Relaxed structures: Pb3Ge2

In Pb3Ge2, every Pb atom was replaced by Si, In, Sn or Bi. Each began in the structure of Pb3Ge2, and the atoms and the lattice relaxed within its symmetry.

Si3Ge2 (R-3m), unstable to distortion according to a learned potential, relaxed in rVV10:
{"group": "R-3m", "cell": {"a": 2.922, "c": 36.299}, "sites": [["Ge", "6c", 0, 0, 0.0988], ["Si", "3b", 0, 0, 0.5], ["Si", "6c", 0, 0, 0.3059]]}

Sn3Ge2 (R-3m), unstable to distortion according to a learned potential, relaxed in rVV10:
{"group": "R-3m", "cell": {"a": 3.374, "c": 39.398}, "sites": [["Ge", "6c", 0, 0, 0.1018], ["Sn", "3b", 0, 0, 0.5], ["Sn", "6c", 0, 0, 0.2947]]}

Sn3Ge2 (R-3m), held on the lattice of Pb3Ge2, relaxed in rVV10:
{"group": "R-3m", "cell": {"a": 3.487, "c": 40.41}, "sites": [["Ge", "6c", 0, 0, 0.1018], ["Sn", "3b", 0, 0, 0.5], ["Sn", "6c", 0, 0, 0.2903]]}
